Relaxed structures from a DFT study of Zr on Ti's site in SrTiO3 (Pm-3m)

They can include metastable forms and reference structures, such as a clean host or a free molecule. Learned potentials proposed many of the starting structures, and made any amorphous part.

A periodic cell (36 O, 12 Sr, 11 Ti and 1 Zr atoms), relaxed in r2SCAN:
60
Lattice="3.9067 7.8133 3.9067 3.9067 3.9067 -7.8133 -3.9067 7.8133 -3.9067" pbc="T T T"
O 0.01 9.891 -9.693
O 2.064 9.811 -7.822
Sr -0.015 11.681 -7.803
O 1.802 13.57 -7.742
O 3.83 5.649 -6.015
O 0.018 9.614 -5.995
O 3.91 13.526 -5.976
Ti 1.933 5.847 -5.873
O 2.11 7.803 -5.932
Ti -1.946 9.755 -5.896
Ti 1.959 9.762 -5.866
O 2.096 15.616 -5.927
O -0.004 6.006 -5.776
O 5.65 7.886 -5.768
O 3.905 9.949 -5.781
O 1.804 11.707 -5.782
Ti 1.964 13.667 -5.846
O 5.721 15.603 -5.8
O -1.8 9.855 -3.991
O 2.055 5.931 -3.917
Sr 0.048 7.786 -3.943
Sr 3.878 7.822 -3.885
O 1.873 9.681 -3.912
O 5.957 9.859 -3.91
Sr 0.038 11.733 -3.939
Sr 3.905 11.723 -3.912
O 5.739 13.601 -3.924
O 2.05 13.727 -3.903
Sr 3.907 15.611 -3.918
O 2.114 3.904 -2.054
O 0.013 5.671 -2.051
O 3.924 9.605 -2.054
Ti -1.926 5.83 -1.96
Ti 1.967 5.841 -1.962
O -1.744 7.726 -2.049
Zr -1.946 9.759 -1.96
Ti 5.878 9.769 -1.971
O 2.138 11.718 -2.031
O 0.002 13.523 -2.044
Ti 1.957 13.656 -1.957
O 0.012 2.087 -1.858
O 1.816 7.805 -1.896
Ti 1.987 9.762 -1.95
O 5.69 11.706 -1.887
O 1.821 15.618 -1.898
O 3.9 5.997 -1.826
O 0.084 9.961 -1.823
Sr -0.018 3.923 -0.032
O 1.854 5.789 -0.004
Sr 0.032 7.777 0.011
Sr 3.923 7.82 0.001
O 5.776 9.694 -0.019
O 2.086 9.828 -0.003
Sr 0.03 11.742 0.031
Sr 3.923 11.703 -0.009
O 1.868 13.576 -0.01
Ti 1.946 5.873 1.941
O 2.108 7.819 1.872
Ti 1.96 9.752 1.946
Sr 3.894 7.773 3.854

A periodic cell (36 O, 12 Sr, 11 Ti and 1 Zr atoms, charge +2), relaxed in r2SCAN:
60
Lattice="3.9067 7.8133 3.9067 3.9067 3.9067 -7.8133 -3.9067 7.8133 -3.9067" pbc="T T T"
Ti 1.926 9.663 -9.769
O 1.207 11.911 -9.754
O 1.971 9.846 -7.856
O 2.07 5.875 -7.79
O -1.925 9.806 -7.826
O 2.057 13.707 -7.738
Sr 3.963 15.652 -7.733
Sr -0.052 11.669 -7.622
Ti 1.839 5.802 -5.872
O 0.029 5.944 -5.853
O 2.176 7.774 -5.875
O 5.611 7.89 -5.876
O 0.036 9.704 -5.881
Ti -1.972 9.757 -5.885
Ti 1.989 9.764 -5.863
Ti 5.826 9.797 -5.87
O 3.913 9.914 -5.875
O 3.889 17.419 -5.867
O 4.06 5.217 -5.826
O 1.939 11.726 -5.834
O 0.008 13.633 -5.832
Ti 1.969 13.695 -5.834
O 3.958 13.717 -5.775
O 1.908 15.611 -5.811
Sr 0.099 7.819 -3.989
O -1.895 9.787 -3.978
Sr 0.068 11.775 -4
O 2.02 5.875 -3.941
O -1.978 5.974 -3.885
O 1.995 9.772 -3.91
O 5.873 9.767 -3.923
Sr 3.882 11.717 -3.91
O 1.973 13.643 -3.871
Sr 3.871 15.627 -3.892
Sr 3.906 7.873 -3.822
O -1.857 3.946 -1.972
O 1.891 3.938 -1.972
Ti 1.961 5.912 -1.958
O -0.055 6.093 -1.987
O 2.057 7.817 -1.952
O 0.113 9.621 -1.97
Ti 5.888 9.771 -1.954
Zr -1.805 9.897 -1.959
O 5.735 11.697 -1.98
O -0.014 13.599 -1.969
Ti 1.892 13.677 -1.953
O 1.913 15.62 -2.003
O 3.924 9.735 -1.94
Ti 2.045 9.782 -1.941
O 1.997 11.732 -1.901
Sr 0.001 3.978 -0.083
O 1.932 5.88 -0.011
Sr 3.926 7.82 -0.032
O 1.957 9.785 0.025
Sr 3.933 11.694 -0.004
Sr 0.07 7.823 0.067
O 1.984 7.833 1.941
O 3.921 9.766 1.931
Ti 1.974 9.733 1.961
Sr 3.849 7.769 3.75

A periodic cell (78 O, 26 Sr, 25 Ti and 1 Zr atoms), relaxed in r2SCAN:
130
Lattice="11.72 3.9067 0 0 11.72 -3.9067 3.9067 0 11.72" pbc="T T T"
O 3.915 9.575 -1.999
Ti 1.956 9.736 -1.954
Ti 5.849 9.77 -1.951
Ti 9.761 9.776 -1.961
O 2.165 11.638 -2.026
O 9.908 11.718 -1.983
O 7.825 13.502 -2.029
Ti 9.765 13.681 -1.959
O 1.806 7.799 -1.908
O 7.812 9.899 -1.912
O 5.708 11.716 -1.926
O 11.721 13.823 -1.898
O 2.072 2.029 -0.085
Sr 3.939 3.938 -0.038
Sr 7.809 3.904 -0.017
O 1.894 5.817 -0.002
O 9.654 5.826 -0.003
O 5.918 5.89 -0.002
Sr 3.914 7.811 0.005
Sr 7.807 7.82 0
Sr 11.689 7.844 -0.029
O 5.81 9.732 -0.002
O 2.008 9.812 0.003
O 9.813 9.803 0.003
Sr 3.935 11.688 0.029
Sr 7.819 11.714 -0.001
Sr 11.708 11.725 -0.004
O 9.703 13.645 0.001
O 11.635 5.655 1.843
O 6.05 3.916 1.915
O 3.901 5.714 1.898
O 2.094 7.829 1.907
O 9.914 7.818 1.926
O 7.811 9.634 1.912
O 5.982 11.72 1.908
O 11.719 13.552 1.888
Zr 1.953 1.953 1.953
Ti 5.891 1.958 1.951
O 9.573 3.899 1.99
O 1.74 3.989 2.026
Ti 1.945 5.892 1.955
Ti 5.858 5.855 1.956
Ti 9.734 5.854 1.955
O 7.798 6.033 2.027
O 5.714 7.817 1.982
Ti 1.952 9.771 1.954
Ti 5.865 9.756 1.961
Ti 9.775 9.764 1.952
O 3.905 9.904 2.006
O 11.706 9.959 1.999
O 9.617 11.727 1.986
Ti 9.757 13.662 1.96
O 3.989 2.158 2.064
O 5.971 1.987 3.909
Sr 3.93 3.946 3.948
Sr 7.814 3.91 3.922
Sr 11.681 3.875 3.946
O 5.787 5.818 3.904
O 2.001 5.935 3.917
O 9.834 5.893 3.912
Sr 3.909 7.819 3.909
Sr 7.811 7.82 3.919
O 9.723 9.736 3.907
O 5.91 9.806 3.9
Sr 3.901 11.713 3.906
Sr 7.808 11.71 3.895
Sr 11.713 11.729 3.919
O 13.61 13.613 3.915
O 9.859 13.704 3.904
O 1.829 1.877 3.992
Sr 11.688 7.84 3.955
O 3.905 1.842 5.785
Ti 5.862 1.946 5.846
O 9.874 3.909 5.836
O 7.808 5.756 5.794
O 5.961 7.811 5.797
O 13.775 7.819 5.828
O 3.907 9.667 5.805
O 11.716 9.667 5.821
O 9.863 11.72 5.834
O 7.815 2.081 5.947
O 5.745 3.909 5.893
O 13.551 3.902 5.947
Ti 5.87 5.866 5.863
Ti 9.774 5.857 5.867
Ti 13.671 5.856 5.901
O 3.902 5.964 5.914
O 9.665 7.814 5.887
Ti 5.854 9.763 5.861
Ti 9.765 9.766 5.86
Ti 13.679 9.768 5.859
O 7.813 9.866 5.899
O 5.757 11.716 5.89
O 13.568 11.723 5.923
Ti 9.752 13.679 5.853
Ti 13.659 13.668 5.854
O 11.72 13.779 5.925
O 11.705 5.973 5.975
O 5.774 1.903 7.793
Sr 3.911 3.914 7.814
Sr 7.814 3.914 7.805
Sr 11.712 3.902 7.822
O 9.668 5.831 7.816
O 5.919 5.92 7.805
O 13.755 5.913 7.834
Sr 3.902 7.808 7.811
Sr 7.815 7.805 7.803
Sr 11.724 7.823 7.826
O 5.808 9.694 7.803
O 13.62 9.727 7.819
O 9.806 9.797 7.813
Sr 7.842 11.692 7.765
Sr 11.72 11.714 7.8
O 9.696 13.642 7.808
O 13.742 13.718 7.816
Sr 15.601 15.587 7.77
O 7.822 1.843 9.651
Ti 5.858 1.955 9.727
O 5.977 3.912 9.683
O 13.782 3.905 9.73
O 3.903 5.724 9.715
O 11.713 5.733 9.682
O 9.912 7.808 9.733
O 3.904 2.062 9.842
O 9.654 3.907 9.791
Ti 5.858 5.856 9.768
Ti 9.773 5.874 9.761
Ti 13.67 5.865 9.779
O 7.809 5.984 9.833
O 13.548 7.813 9.813

A periodic cell (36 O, 12 Sr, 11 Ti and 1 Zr atoms), relaxed in r2SCAN:
60
Lattice="3.9067 7.8133 3.9067 3.9067 3.9067 -7.8133 -3.9067 7.8133 -3.9067" pbc="T T T"
Zr 1.95 13.677 -9.767
Sr 3.881 7.825 -7.832
O 1.966 9.743 -7.812
Sr -0.021 11.7 -7.784
O 1.944 13.669 -7.733
O -0.014 5.877 -5.852
Ti 1.92 5.855 -5.867
O 3.824 5.855 -5.867
O 1.94 7.817 -5.852
O 5.861 7.902 -5.857
Ti -1.96 9.762 -5.89
O 0.004 9.772 -5.888
Ti 1.947 9.765 -5.856
O 3.903 9.793 -5.865
Ti 5.85 9.798 -5.867
O 3.906 13.666 -5.854
Ti 5.857 13.675 -5.861
O 5.855 15.612 -5.856
O 3.904 17.564 -5.859
O 1.946 11.715 -5.841
O -0.004 13.667 -5.832
Ti 1.956 13.675 -5.829
O 1.958 15.628 -5.84
O -1.944 9.771 -3.987
O 1.955 1.966 -3.92
O 1.934 5.87 -3.904
Sr 0.019 7.791 -3.938
Sr 3.885 7.831 -3.877
O 1.971 9.753 -3.909
O 5.868 9.793 -3.906
Sr 0.021 11.739 -3.936
Sr 3.901 11.72 -3.897
Sr 7.786 11.708 -3.928
O 1.953 13.661 -3.892
O 5.837 13.671 -3.912
Sr 3.902 15.621 -3.9
O 1.962 3.911 -1.978
Ti 1.958 5.859 -1.955
O -1.94 7.731 -1.956
O 1.958 7.809 -1.965
O 3.923 9.747 -1.961
Ti 5.868 9.764 -1.965
O 1.975 11.721 -1.965
O 0.001 13.7 -1.954
O 1.952 15.623 -1.974
Ti -1.949 5.831 -1.949
O 0.004 5.825 -1.95
O 0.083 9.773 -1.949
Ti 1.988 9.768 -1.946
O 5.835 11.717 -1.941
Ti 1.943 13.669 -1.943
O 1.94 5.883 -0.001
Sr 0.026 7.792 0.026
Sr 3.906 7.818 -0.016
O 1.968 9.762 0.003
Sr 0.029 11.735 0.026
Sr 3.897 11.712 -0.012
O 1.944 13.65 -0.002
O 3.904 9.77 1.943
O 1.959 7.832 1.954

A periodic cell (78 O, 26 Sr, 25 Ti and 1 Zr atoms), relaxed in r2SCAN:
130
Lattice="11.72 3.9067 0 0 11.72 -3.9067 3.9067 0 11.72" pbc="T T T"
O 1.953 7.799 -1.963
Ti 1.957 9.732 -1.952
O 3.914 9.741 -1.955
Ti 5.863 9.768 -1.955
O 7.816 9.754 -1.955
Ti 9.764 9.768 -1.957
O 1.956 11.637 -1.959
O 5.88 11.713 -1.955
O 7.832 13.662 -1.954
Ti 9.776 13.672 -1.953
O 11.72 13.651 -1.954
O 9.761 11.715 -1.949
O 1.963 1.958 -0.085
Sr 3.936 3.934 -0.029
Sr 7.812 3.908 -0.006
O 1.951 5.879 -0.007
O 5.852 5.861 -0.002
O 9.741 5.863 -0.005
Sr 3.913 7.817 0.001
Sr 7.807 7.817 -0.003
Sr 11.689 7.846 -0.03
O 1.956 9.75 0.006
O 5.862 9.767 -0.001
O 9.765 9.768 0.002
Sr 3.936 11.691 0.027
Sr 7.822 11.717 0.005
Sr 11.712 11.719 0
O 9.774 13.675 0.003
O 11.635 5.861 1.948
O 5.866 7.82 1.948
O 5.857 11.721 1.948
Zr 1.956 1.956 1.954
O 3.994 1.954 1.959
Ti 5.898 1.952 1.954
O 5.882 3.913 1.952
O 9.746 3.901 1.956
O 1.952 3.996 1.959
Ti 1.946 5.898 1.951
O 3.905 5.886 1.954
Ti 5.849 5.862 1.953
O 7.795 5.873 1.954
Ti 9.729 5.859 1.952
O 1.951 7.832 1.964
O 9.75 7.822 1.955
Ti 1.952 9.775 1.958
O 3.908 9.777 1.955
Ti 5.865 9.765 1.957
O 7.811 9.781 1.955
Ti 9.764 9.768 1.954
O 11.711 9.793 1.956
O 9.758 11.725 1.958
Ti 9.764 13.673 1.96
O 11.721 13.68 1.953
O 5.889 1.952 3.912
Sr 3.935 3.934 3.935
Sr 7.815 3.909 3.913
Sr 11.69 3.878 3.939
O 5.852 5.859 3.905
O 9.747 5.862 3.91
Sr 3.909 7.821 3.91
Sr 7.806 7.815 3.906
Sr 11.692 7.842 3.939
O 5.863 9.76 3.903
O 9.766 9.768 3.908
O 13.672 9.787 3.912
Sr 3.908 11.718 3.909
Sr 7.815 11.723 3.897
Sr 11.719 11.728 3.913
O 9.783 13.676 3.907
O 13.678 13.669 3.913
O 1.943 1.952 3.992
O 5.86 7.813 5.842
O 5.863 11.714 5.837
O 3.912 1.955 5.877
Ti 5.862 1.952 5.854
O 7.819 1.96 5.867
O 5.857 3.91 5.851
O 9.765 3.909 5.862
O 13.672 3.906 5.886
O 3.905 5.86 5.862
Ti 5.863 5.866 5.86
O 7.809 5.863 5.866
Ti 9.765 5.86 5.859
O 11.712 5.862 5.883
Ti 13.674 5.863 5.897
O 9.765 7.815 5.859
O 13.675 7.821 5.885
O 3.908 9.769 5.856
Ti 5.859 9.766 5.861
O 7.814 9.77 5.86
Ti 9.767 9.766 5.86
O 11.719 9.766 5.861
Ti 13.674 9.768 5.859
O 9.766 11.72 5.86
O 13.673 11.723 5.876
Ti 9.765 13.676 5.861
O 11.724 13.674 5.853
Ti 13.67 13.672 5.859
O 5.867 1.953 7.797
Sr 3.908 3.91 7.815
Sr 7.813 3.909 7.804
Sr 11.717 3.908 7.822
O 5.855 5.869 7.807
O 9.748 5.861 7.814
O 13.665 5.861 7.83
Sr 3.905 7.81 7.809
Sr 7.813 7.806 7.809
Sr 11.718 7.812 7.82
O 5.863 9.748 7.807
O 9.767 9.767 7.812
O 13.672 9.776 7.817
Sr 7.842 11.694 7.786
Sr 11.728 11.72 7.811
O 9.788 13.673 7.81
O 13.68 13.678 7.815
Sr 15.599 15.596 7.783
Ti 5.858 1.951 9.729
O 7.82 1.954 9.744
O 5.862 3.91 9.741
O 3.901 1.952 9.752
O 9.766 3.907 9.767
O 13.676 3.907 9.775
O 3.905 5.854 9.765
Ti 5.859 5.854 9.764
O 7.811 5.856 9.77
Ti 9.768 5.865 9.763
O 11.714 5.854 9.759
Ti 13.672 5.861 9.774
O 9.776 7.811 9.763
O 13.675 7.813 9.772

A periodic cell (36 O, 12 Sr, 11 Ti and 1 Zr atoms, charge +2), relaxed in HSE06:
60
Lattice="3.9067 7.8133 3.9067 3.9067 3.9067 -7.8133 -3.9067 7.8133 -3.9067" pbc="T T T"
Ti 1.937 9.64 -9.767
O 1.17 11.953 -9.743
O 1.964 9.838 -7.86
O 2.063 5.871 -7.789
O -1.927 9.799 -7.826
O 2.075 13.723 -7.732
Sr 3.966 15.658 -7.728
Sr -0.067 11.663 -7.63
Ti 1.821 5.806 -5.875
O 0.032 5.929 -5.861
O 2.157 7.777 -5.873
O 5.641 7.906 -5.886
O 0.042 9.713 -5.879
Ti -1.982 9.753 -5.879
Ti 1.978 9.77 -5.862
Ti 5.812 9.806 -5.867
O 3.915 9.9 -5.889
O 3.887 17.432 -5.873
O 4.075 5.23 -5.818
O 1.944 11.725 -5.845
O 0.008 13.638 -5.847
Ti 1.967 13.701 -5.841
O 3.961 13.712 -5.774
O 1.916 15.609 -5.809
Sr 0.106 7.809 -3.994
O -1.89 9.786 -3.983
Sr 0.073 11.777 -4.017
Sr 0.037 3.878 -3.905
O 2 5.869 -3.941
O -1.978 5.961 -3.882
O 2.007 9.774 -3.915
O 5.864 9.763 -3.925
Sr 3.876 11.713 -3.915
O 1.964 13.64 -3.867
Sr 3.864 15.632 -3.89
Sr 3.894 7.875 -3.826
O 0.017 1.955 -1.967
O -1.864 3.946 -1.971
O 1.901 3.937 -1.964
Ti 1.965 5.911 -1.957
O -0.058 6.077 -1.98
O 2.051 7.811 -1.964
O 0.13 9.629 -1.973
Ti 5.899 9.774 -1.952
Zr -1.791 9.904 -1.961
O 5.746 11.693 -1.978
O -0.012 13.613 -1.963
Ti 1.87 13.676 -1.957
O 1.926 15.619 -1.995
O 3.927 9.732 -1.94
Ti 2.059 9.783 -1.941
O 1.998 11.729 -1.9
Sr -0.005 3.981 -0.078
O 1.942 5.891 -0.013
Sr 3.929 7.82 -0.033
O 1.964 9.776 0.028
Sr 0.075 7.807 0.07
O 1.985 7.839 1.949
Ti 1.964 9.718 1.961
Sr 3.843 7.764 3.77

A periodic cell (36 O, 12 Sr, 11 Ti and 1 Zr atoms), relaxed in HSE06:
60
Lattice="3.9067 7.8133 3.9067 3.9067 3.9067 -7.8133 -3.9067 7.8133 -3.9067" pbc="T T T"
O 0.007 9.881 -9.703
O 2.053 9.81 -7.825
Sr -0.023 11.678 -7.793
O 1.822 13.576 -7.735
O 3.829 5.666 -5.997
O 0.019 9.631 -5.985
O 3.909 13.539 -5.959
Ti 1.937 5.846 -5.875
O 2.093 7.806 -5.924
Ti -1.948 9.751 -5.898
Ti 1.958 9.765 -5.866
O 2.085 15.619 -5.922
O -0.003 5.991 -5.786
O 5.675 7.891 -5.779
O 3.905 9.93 -5.792
O 1.822 11.708 -5.783
Ti 1.965 13.671 -5.843
O 5.738 15.605 -5.807
O -1.814 9.851 -4.001
O 2.038 5.924 -3.915
Sr 0.046 7.78 -3.949
Sr 3.875 7.83 -3.878
O 1.883 9.688 -3.915
O 5.946 9.848 -3.908
Sr 0.042 11.741 -3.943
Sr 3.909 11.716 -3.911
O 5.749 13.604 -3.925
O 2.041 13.721 -3.9
Sr 3.912 15.614 -3.917
O 2.097 3.904 -2.047
O 0.014 5.682 -2.038
Ti -1.927 5.83 -1.961
Ti 1.969 5.845 -1.964
O -1.76 7.72 -2.045
O 3.922 9.619 -2.041
Zr -1.945 9.761 -1.962
Ti 5.873 9.77 -1.972
O 2.124 11.72 -2.027
O 0.003 13.54 -2.034
Ti 1.958 13.656 -1.955
O 0.01 2.069 -1.872
O 1.826 7.806 -1.905
Ti 1.988 9.762 -1.949
O 5.702 11.705 -1.891
O 1.833 15.618 -1.909
O 3.898 5.979 -1.841
O 0.091 9.945 -1.835
Sr -0.026 3.925 -0.034
O 1.865 5.798 -0.005
Sr 0.039 7.774 0.018
Sr 3.92 7.812 -0.008
O 5.788 9.702 -0.021
O 2.076 9.818 0
Sr 0.038 11.746 0.035
Sr 3.92 11.702 -0.009
O 1.879 13.577 -0.013
Ti 1.947 5.869 1.94
O 2.089 7.82 1.881
Ti 1.96 9.758 1.948
Sr 3.886 7.768 3.853

A periodic cell (36 O, 12 Sr, 11 Ti and 1 Zr atoms, charge +1, net moment 1 μB), relaxed in HSE06:
60
Lattice="3.9067 7.8133 3.9067 3.9067 3.9067 -7.8133 -3.9067 7.8133 -3.9067" pbc="T T T"
Zr 1.929 13.653 -9.77
O -0.004 9.903 -9.732
O 2.018 9.815 -7.818
Sr -0.012 11.669 -7.762
O 1.849 13.578 -7.733
O 3.779 5.512 -5.933
Ti 1.929 5.975 -5.873
O 2.131 7.81 -5.928
O 0.029 9.631 -5.932
Ti -1.946 9.747 -5.903
Ti 1.963 9.793 -5.854
Ti 5.834 9.771 -5.87
O 3.903 13.549 -5.936
Ti 5.864 13.662 -5.854
O 2.072 15.616 -5.923
O 0.033 5.932 -5.8
O 5.62 7.876 -5.802
O 3.898 9.95 -5.816
O 1.822 11.71 -5.775
Ti 1.962 13.63 -5.835
O 5.749 15.616 -5.82
O -1.894 9.838 -3.998
Sr -0.012 3.891 -3.872
O 2.015 5.958 -3.909
Sr 0.027 7.793 -3.929
O 1.927 9.688 -3.918
O 5.934 9.819 -3.913
Sr 0.008 11.736 -3.932
Sr 3.908 11.728 -3.93
O 5.782 13.641 -3.921
O 2.033 13.724 -3.905
Sr 3.91 15.616 -3.913
O 1.929 17.507 -3.932
Sr 3.876 7.853 -3.85
O 2.088 3.907 -2.042
O 0.02 5.704 -2.009
Ti -1.923 5.847 -1.953
Ti 1.979 5.849 -1.972
O -1.743 7.721 -2.043
Ti 5.9 9.644 -1.975
O 3.973 9.751 -2.011
O 2.084 11.725 -2.036
O 0.005 13.551 -2.019
Ti 1.936 13.642 -1.956
O 0.008 2.052 -1.926
O 3.908 5.965 -1.858
O 1.894 7.835 -1.9
Ti 1.966 9.783 -1.943
O 0.072 9.934 -1.889
O 5.762 11.716 -1.908
O 1.871 15.607 -1.914
Sr -0.003 3.944 -0.077
Sr -0.009 15.569 -0.091
O 1.889 5.81 -0.002
Sr 0.058 7.781 0.004
Sr 3.899 7.804 0.013
O 2.033 9.833 -0.009
Sr 0.053 11.723 0.018
O 1.905 13.582 -0.017
O 2.071 7.821 1.891

A periodic cell (36 O, 12 Sr, 11 Ti and 1 Zr atoms, charge +2), relaxed in DD-RSH-CAM:
60
Lattice="3.9067 7.8133 3.9067 3.9067 3.9067 -7.8133 -3.9067 7.8133 -3.9067" pbc="T T T"
Ti 1.93 9.616 -9.768
O 1.163 11.979 -9.745
O 1.965 9.828 -7.865
O 2.048 5.857 -7.786
O -1.932 9.792 -7.821
O 2.082 13.737 -7.728
Sr 3.968 15.666 -7.718
Sr -0.065 11.668 -7.642
Ti 1.804 5.802 -5.875
O 0.024 5.917 -5.861
O 2.136 7.772 -5.874
O 5.671 7.917 -5.886
Ti -1.979 9.749 -5.874
O 0.048 9.72 -5.887
Ti 1.981 9.777 -5.866
Ti 5.813 9.808 -5.864
O 3.917 9.891 -5.893
O 0.008 13.647 -5.851
O 3.887 17.438 -5.869
O 4.082 5.253 -5.822
O 1.952 11.726 -5.845
Ti 1.97 13.701 -5.844
O 3.962 13.705 -5.777
O 1.92 15.612 -5.81
Sr 0.109 7.807 -3.996
O -1.881 9.793 -3.987
Sr 0.077 11.786 -4.032
Sr 0.036 3.87 -3.905
O -1.983 5.946 -3.875
O 1.988 5.867 -3.942
O 2.012 9.775 -3.921
O 5.861 9.769 -3.923
Sr 3.871 11.709 -3.913
O 1.958 13.645 -3.867
Sr 3.855 15.631 -3.889
Sr 3.89 7.879 -3.827
O 0.02 1.947 -1.963
O -1.873 3.933 -1.964
O 1.907 3.939 -1.971
Ti 1.97 5.91 -1.959
O -0.065 6.053 -1.973
O 2.052 7.81 -1.969
O 0.135 9.64 -1.969
Zr -1.785 9.914 -1.962
O 5.75 11.694 -1.97
O -0.01 13.631 -1.959
Ti 1.87 13.675 -1.955
O 1.927 15.619 -1.99
O 3.926 9.73 -1.943
Ti 2.051 9.777 -1.94
Ti 5.895 9.776 -1.948
O 1.992 11.725 -1.905
Sr -0.001 3.977 -0.077
O 1.942 5.899 -0.016
Sr 3.93 7.817 -0.034
O 1.974 9.772 0.028
Sr 0.079 7.806 0.07
O 1.981 7.839 1.951
Ti 1.97 9.716 1.963
Sr 3.843 7.762 3.782

A periodic cell (36 O, 12 Sr, 11 Ti and 1 Zr atoms), relaxed in DD-RSH-CAM:
60
Lattice="3.9067 7.8133 3.9067 3.9067 3.9067 -7.8133 -3.9067 7.8133 -3.9067" pbc="T T T"
O 0.007 9.836 -9.732
O 2.024 9.788 -7.824
Sr -0.028 11.675 -7.788
O 1.867 13.597 -7.737
O 3.829 5.717 -5.955
O 0.018 9.674 -5.954
Ti 1.937 5.847 -5.877
O 2.043 7.805 -5.906
Ti -1.95 9.75 -5.893
Ti 1.958 9.762 -5.864
O 3.909 13.58 -5.926
O 2.044 15.617 -5.9
O -0.008 5.955 -5.813
O 5.732 7.892 -5.805
O 3.908 9.883 -5.823
O 1.863 11.705 -5.801
Ti 1.968 13.673 -5.845
O 5.775 15.6 -5.823
O -1.856 9.825 -3.999
O 2.002 5.908 -3.914
Sr 0.049 7.776 -3.95
Sr 3.876 7.836 -3.879
O 1.918 9.702 -3.918
O 5.919 9.829 -3.91
Sr 0.043 11.745 -3.944
Sr 3.908 11.713 -3.914
O 5.785 13.622 -3.921
O 2.008 13.699 -3.898
Sr 3.91 15.616 -3.913
O 2.057 3.906 -2.027
O 0.011 5.725 -2.008
Ti -1.93 5.834 -1.958
Ti 1.968 5.845 -1.966
O -1.813 7.719 -2.029
O 3.926 9.656 -2.016
Zr -1.946 9.758 -1.96
Ti 1.985 9.763 -1.95
Ti 5.873 9.766 -1.97
O 2.081 11.718 -2.012
O 0.004 13.591 -2.004
Ti 1.958 13.656 -1.955
O 0.008 2.03 -1.903
O 3.9 5.935 -1.875
O 1.876 7.805 -1.925
O 0.091 9.892 -1.875
O 5.746 11.707 -1.914
O 1.876 15.621 -1.926
Sr -0.03 3.928 -0.038
O 1.894 5.826 -0.005
Sr 0.044 7.776 0.021
Sr 3.922 7.808 -0.009
O 5.818 9.724 -0.024
O 2.041 9.8 -0.003
Sr 0.038 11.745 0.032
Sr 3.922 11.706 -0.009
O 1.906 13.594 -0.012
Ti 1.95 5.869 1.94
O 2.049 7.823 1.9
Ti 1.962 9.757 1.948
Sr 3.882 7.77 3.856

A periodic cell (36 O, 12 Sr, 11 Ti and 1 Zr atoms, charge +1, net moment 1 μB), relaxed in DD-RSH-CAM:
60
Lattice="3.9067 7.8133 3.9067 3.9067 3.9067 -7.8133 -3.9067 7.8133 -3.9067" pbc="T T T"
Zr 1.93 13.65 -9.774
O -0.014 9.882 -9.747
O 1.996 9.797 -7.818
Sr -0.015 11.672 -7.759
O 1.885 13.596 -7.731
O 3.779 5.565 -5.911
Ti 1.932 5.989 -5.873
O 2.092 7.815 -5.913
Ti -1.948 9.746 -5.903
O 0.029 9.666 -5.917
Ti 1.96 9.8 -5.854
Ti 5.839 9.775 -5.864
O 3.902 13.572 -5.908
O 2.049 15.612 -5.909
O 0.034 5.907 -5.82
O 5.679 7.881 -5.818
O 3.903 9.915 -5.838
O 1.854 11.709 -5.791
Ti 1.963 13.627 -5.838
Ti 5.862 13.661 -5.848
O 5.775 15.614 -5.837
O -1.915 9.821 -4.004
Sr -0.025 3.893 -3.859
O 1.99 5.954 -3.908
Sr 0.016 7.795 -3.922
Sr 3.873 7.855 -3.854
O 1.953 9.704 -3.922
O 5.913 9.804 -3.91
Sr 0.007 11.74 -3.933
Sr 3.903 11.72 -3.934
O 2.012 13.705 -3.905
O 5.804 13.657 -3.919
Sr 3.911 15.617 -3.911
O 1.946 17.513 -3.934
O 2.055 3.909 -2.035
O 0.014 5.736 -1.989
Ti -1.933 5.849 -1.953
Ti 1.978 5.851 -1.975
O -1.784 7.716 -2.029
Ti 5.89 9.627 -1.97
O 3.973 9.757 -1.995
O 2.057 11.722 -2.015
O 0.012 13.585 -1.999
Ti 1.946 13.641 -1.957
O 0.008 2.028 -1.946
O 3.91 5.933 -1.884
O 1.919 7.829 -1.915
Ti 1.975 9.778 -1.942
O 0.082 9.887 -1.917
O 5.77 11.718 -1.914
O 1.897 15.61 -1.931
Sr 0.002 3.953 -0.081
Sr 0 15.572 -0.09
O 1.913 5.83 -0.003
Sr 0.065 7.779 0.002
Sr 3.889 7.792 0.018
O 2.013 9.813 -0.01
Sr 0.067 11.72 0.009
O 1.922 13.598 -0.017
O 2.048 7.826 1.912

A periodic cell (36 O, 12 Sr and 12 Ti atoms), relaxed in DD-RSH-CAM:
60
Lattice="3.9067 7.8133 3.9067 3.9067 3.9067 -7.8133 -3.9067 7.8133 -3.9067" pbc="T T T"
O -0.003 9.82 -9.736
Sr 0.002 7.813 -7.815
O 1.985 9.794 -7.816
Sr 0.002 11.719 -7.816
O 1.92 13.643 -7.815
O 3.905 5.804 -5.892
Ti 1.952 5.86 -5.865
O 2.01 7.811 -5.89
O -0.001 9.71 -5.894
Ti -1.955 9.762 -5.863
Ti 1.95 9.768 -5.857
O 3.905 13.613 -5.894
Ti 1.959 13.675 -5.862
O 2.009 15.623 -5.89
O -0.001 5.916 -5.83
O 5.803 7.814 -5.831
O 3.908 9.822 -5.83
O 1.896 11.716 -5.834
O 5.801 15.625 -5.833
Sr 0.003 3.905 -3.91
O 1.984 5.891 -3.907
Sr 0 7.812 -3.908
Sr 3.909 7.812 -3.909
O 1.921 9.734 -3.909
O -1.922 9.797 -3.907
O 5.891 9.795 -3.906
Sr 0.002 11.717 -3.907
Sr 3.906 11.718 -3.907
O 5.828 13.642 -3.908
O 1.986 13.702 -3.91
O 2.008 3.91 -1.982
O -0.004 5.803 -1.987
Ti -1.945 5.859 -1.951
Ti 1.961 5.857 -1.96
O -1.9 7.813 -1.986
O 3.905 9.71 -1.987
Ti -1.952 9.765 -1.956
Ti 1.957 9.763 -1.951
Ti 5.867 9.767 -1.958
O 2.01 11.722 -1.985
O 0 13.619 -1.988
Ti 1.95 13.669 -1.953
O -0.002 2.013 -1.922
O 3.904 5.915 -1.922
O 1.895 7.815 -1.926
O 0 9.822 -1.925
O 5.802 11.719 -1.924
O 1.897 15.631 -1.926
Sr 0 3.906 0
O 1.92 5.832 0
Sr 0 7.812 -0.005
Sr 3.908 7.812 -0.002
O 5.826 9.738 0.001
O 1.984 9.796 -0.002
Sr 0 11.72 -0.003
O 1.92 13.645 -0.003
Sr 0.001 15.623 -0.004
Ti 1.95 5.858 1.947
O 2.009 7.814 1.922
Ti 1.956 9.766 1.952
